Relaxed structures: Al3B5Sb8

In Al3B5Sb8, every Al atom was replaced by Sc or In. Each began in the structure of Al3B5Sb8, and the atoms and the lattice relaxed within its symmetry.

Al3B5Sb8 (P3m1), unstable to distortion according to a learned potential, relaxed in PBE+D3(BJ) (VASP):
{"group": "P3m1", "cell": {"a": 3.698, "c": 27.459}, "sites": [["Al", "1a", 0, 0, 0.1425], ["Al", "1a", 0, 0, 0.5313], ["Al", "1a", 0, 0, 0.6609], ["B", "1a", 0, 0, 0.0668], ["B", "1a", 0, 0, 0.3048], ["B", "1a", 0, 0, 0.4562], ["B", "1a", 0, 0, 0.8481], ["B", "1a", 0, 0, 0.9086], ["Sb", "1b", "1/3", "2/3", 0.207], ["Sb", "1b", "1/3", "2/3", 0.4309], ["Sb", "1b", "1/3", "2/3", 0.7254], ["Sb", "1b", "1/3", "2/3", 0.9423], ["Sb", "1c", "2/3", "1/3", 0.0402], ["Sb", "1c", "2/3", "1/3", 0.3254], ["Sb", "1c", "2/3", "1/3", 0.5932], ["Sb", "1c", "2/3", "1/3", 0.8162]]}

Sc3B5Sb8 (P3m1), held on the lattice of Al3B5Sb8, relaxed in PBE+D3(BJ) (VASP):
{"group": "P3m1", "cell": {"a": 3.698, "c": 27.458}, "sites": [["B", "1a", 0, 0, 0.0642], ["B", "1a", 0, 0, 0.3493], ["B", "1a", 0, 0, 0.4101], ["B", "1a", 0, 0, 0.8508], ["B", "1a", 0, 0, 0.9116], ["Sb", "1b", "1/3", "2/3", 0.2246], ["Sb", "1b", "1/3", "2/3", 0.4414], ["Sb", "1b", "1/3", "2/3", 0.7278], ["Sb", "1b", "1/3", "2/3", 0.9435], ["Sb", "1c", "2/3", "1/3", 0.0457], ["Sb", "1c", "2/3", "1/3", 0.3173], ["Sb", "1c", "2/3", "1/3", 0.5828], ["Sb", "1c", "2/3", "1/3", 0.818], ["Sc", "1a", 0, 0, 0.1474], ["Sc", "1a", 0, 0, 0.5131], ["Sc", "1a", 0, 0, 0.6524]]}
